Relaxed structures: FeTi2Ga2

Biaxial strain was applied to FeTi2Ga2 in the (001) plane. Positive strain is tensile. Indices refer to the conventional cell of the ordered crystal (P4/mbm). The atoms and the rest of the lattice relaxed, so that the only stress is the imposed one.

FeTi2Ga2 (P4/mbm), -3% biaxial strain in the (001) plane, spin-polarized, relaxed in PBEsol (VASP):
{"group": "P4/mbm", "cell": {"a": 6.163, "c": 3.72}, "sites": [["Fe", "2b", 0, 0, 0.5], ["Ga", "4h", 0.1377, 0.3623, 0.5], ["Ti", "4g", 0.1701, 0.6701, 0]]}

FeTi2Ga2 (P4/mbm), -3% biaxial strain in the (001) plane, spin-polarized, relaxed in r2SCAN (VASP) (doubtful):
{"group": "P4/mbm", "cell": {"a": 6.264, "c": 3.779}, "sites": [["Fe", "2b", 0, 0, 0.5], ["Ga", "4h", 0.1371, 0.3629, 0.5], ["Ti", "4g", 0.1696, 0.6696, 0]]}

FeTi2Ga2 (P4/mbm), -1.5% biaxial strain in the (001) plane, spin-polarized, relaxed in PBEsol (VASP):
{"group": "P4/mbm", "cell": {"a": 6.258, "c": 3.664}, "sites": [["Fe", "2b", 0, 0, 0.5], ["Ga", "4h", 0.1372, 0.3628, 0.5], ["Ti", "4g", 0.1698, 0.6698, 0]]}

FeTi2Ga2 (P4/mbm), -1.5% biaxial strain in the (001) plane, spin-polarized, relaxed in r2SCAN (VASP) (doubtful):
{"group": "P4/mbm", "cell": {"a": 6.36, "c": 3.718}, "sites": [["Fe", "2b", 0, 0, 0.5], ["Ga", "4h", 0.1363, 0.3637, 0.5], ["Ti", "4g", 0.1694, 0.6694, 0]]}

FeTi2Ga2 (P4/mbm), +1.5% biaxial strain in the (001) plane, spin-polarized, relaxed in PBEsol (VASP):
{"group": "P4/mbm", "cell": {"a": 6.449, "c": 3.555}, "sites": [["Fe", "2b", 0, 0, 0.5], ["Ga", "4h", 0.136, 0.364, 0.5], ["Ti", "4g", 0.1695, 0.6695, 0]]}

FeTi2Ga2 (P4/mbm), +1.5% biaxial strain in the (001) plane, spin-polarized, relaxed in r2SCAN (VASP) (doubtful):
{"group": "P4/mbm", "cell": {"a": 6.554, "c": 3.601}, "sites": [["Fe", "2b", 0, 0, 0.5], ["Ga", "4h", 0.1346, 0.3654, 0.5], ["Ti", "4g", 0.1696, 0.6696, 0]]}

FeTi2Ga2 (P4/mbm), +3% biaxial strain in the (001) plane, spin-polarized, relaxed in PBEsol (VASP):
{"group": "P4/mbm", "cell": {"a": 6.544, "c": 3.499}, "sites": [["Fe", "2b", 0, 0, 0.5], ["Ga", "4h", 0.1354, 0.3646, 0.5], ["Ti", "4g", 0.1694, 0.6694, 0]]}

FeTi2Ga2 (P4/mbm), +3% biaxial strain in the (001) plane, spin-polarized, relaxed in r2SCAN (VASP) (doubtful):
{"group": "P4/mbm", "cell": {"a": 6.651, "c": 3.534}, "sites": [["Fe", "2b", 0, 0, 0.5], ["Ga", "4h", 0.1334, 0.3666, 0.5], ["Ti", "4g", 0.1702, 0.6702, 0]]}

FeTi2Ga2 (P4/mbm), +3% biaxial strain in the (001) plane, other dimensions held, spin-polarized, relaxed in PBEsol (VASP):
{"group": "P4/mbm", "cell": {"a": 6.544, "c": 3.609}, "sites": [["Fe", "2b", 0, 0, 0.5], ["Ga", "4h", 0.1362, 0.3638, 0.5], ["Ti", "4g", 0.1691, 0.6691, 0]]}

FeTi2Ga2 (P4/mbm), +3% biaxial strain in the (001) plane, other dimensions held, spin-polarized, relaxed in r2SCAN (VASP) (doubtful):
{"group": "P4/mbm", "cell": {"a": 6.651, "c": 3.66}, "sites": [["Fe", "2b", 0, 0, 0.5], ["Ga", "4h", 0.1346, 0.3654, 0.5], ["Ti", "4g", 0.1693, 0.6693, 0]]}
